Relaxed structures: WC

Biaxial strain was applied to WC in the (0001) plane. Positive strain is tensile. The atoms and the rest of the lattice relaxed, so that the only stress is the imposed one.

WC (P-6m2), -1.5% biaxial strain in the (0001) plane, relaxed in PBE (VASP):
{"group": "P-6m2", "cell": {"a": 2.881, "c": 2.865}, "sites": [["C", "1f", "2/3", "1/3", 0.5], ["W", "1a", 0, 0, 0]]}

WC (P-6m2), +1.5% biaxial strain in the (0001) plane, relaxed in PBE (VASP):
{"group": "P-6m2", "cell": {"a": 2.968, "c": 2.834}, "sites": [["C", "1f", "2/3", "1/3", 0.5], ["W", "1a", 0, 0, 0]]}

WC (P-6m2), +3% biaxial strain in the (0001) plane, relaxed in PBE (VASP):
{"group": "P-6m2", "cell": {"a": 3.012, "c": 2.82}, "sites": [["C", "1f", "2/3", "1/3", 0.5], ["W", "1a", 0, 0, 0]]}

WC (P-6m2), +3% biaxial strain in the (0001) plane, other dimensions held, relaxed in PBE (VASP):
{"group": "P-6m2", "cell": {"a": 3.012, "c": 2.849}, "sites": [["C", "1f", "2/3", "1/3", 0.5], ["W", "1a", 0, 0, 0]]}
